Tm2Mn21B6 (Fm-3m)

The starting structure is that of Tm2Ni21B6 (Fm-3m), with Ni replaced by Mn.

Method
VASP relaxed the atoms and the lattice in PBE, with PBE PAW potentials (B, Mn_pv, Tm_3), a 520 eV cutoff, Gaussian smearing of 0.1 eV and 4×4×4 k-points along the computed cell's own vectors. The spins are collinear and spin–orbit coupling is left out, so no moment has an orbital part. An atom's moment is the part within a sphere round it, so the atoms' moments needn't add up to the cell's. In a test, such moments on V to Ni lay typically 0.2 to 0.4 μB from measured ordered moments.

Computing times, on virtual CPUs of a shared Intel Xeon server
Method | k-points | Work | Runs | Total CPU time
PBE (VASP) | 4×4×4 | 1 cell of 29 atoms, relaxed | 3 | 2.2 h
A total includes any relaxation, mostly from another method's geometry, and further runs for band edges, spin states, other properties or references, whose cells and meshes can differ.

The 4f electrons of Tm are frozen in the core, as in Tm³⁺, so no computed moment includes theirs. By Hund's rules the free ion has 7 μB, from spin and orbit together, and a crystal's field can lower that. The PBE formation energy is against the pure elements, each relaxed by the same method, and has no fitted corrections. In a test on known compounds, such values lay typically 0.05 eV per atom from measured enthalpies, and over 0.18 in one case of ten. It doesn't show whether the crystal is stable against other compounds.

Structure
The crystal is cubic (Fm-3m). Its 29-atom cell in extended XYZ format, in Å:
29
Lattice="0 5.3853 5.3853 5.3853 0 5.3853 5.3853 5.3853 0" pbc="T T T"
B 5.385 5.385 7.891
B 5.385 7.891 5.385
B 7.891 5.385 5.385
B 5.385 5.385 2.88
B 5.385 2.88 5.385
B 2.88 5.385 5.385
Mn 4.168 6.603 6.603
Mn 6.603 4.168 4.168
Mn 6.603 6.603 6.603
Mn 4.168 4.168 6.603
Mn 6.603 4.168 6.603
Mn 1.851 3.534 5.385
Mn 5.385 3.534 1.851
Mn 4.168 4.168 4.168
Mn 1.851 1.851 0
Mn 3.534 3.534 0
Mn 1.851 0 1.851
Mn 1.851 5.385 3.534
Mn 0 1.851 1.851
Mn 3.534 0 3.534
Mn 3.534 5.385 1.851
Mn 5.385 1.851 3.534
Mn 3.534 1.851 5.385
Mn 4.168 6.603 4.168
Mn 0 0 0
Mn 0 3.534 3.534
Mn 6.603 6.603 4.168
Tm 2.693 2.693 2.693
Tm 8.078 8.078 8.078

Spin moments in μB, without the 4f electrons of Tm, in the same order of atoms:
PBE: −0.08 −0.08 −0.08 −0.08 −0.08 −0.08 1.67 1.67 1.67 1.67 1.67 0.75 0.75 1.67 0.75 0.75 0.75 0.75 0.75 0.75 0.75 0.75 0.75 1.67 2.55 0.75 1.67 0.19 0.19

Results
Property | Method and value
Net spin moment of the 29-atom cell, without the 4f electrons of Tm | PBE gives 24.86 μB
Formation energy | PBE gives −0.128 eV/atom
Volume | PBE gives 10.77 Å³ per atom

In PBE the state given has parallel spins, and no gap or one of under 0.1 eV. Its spins started with sizes of 4 μB on Mn. The crystal was relaxed from a start with parallel spins. No other order was tried, so the true one is left open. The relaxation kept the symmetry of the atoms and their starting spins. Any distortions of under 0.02 Å were then averaged out.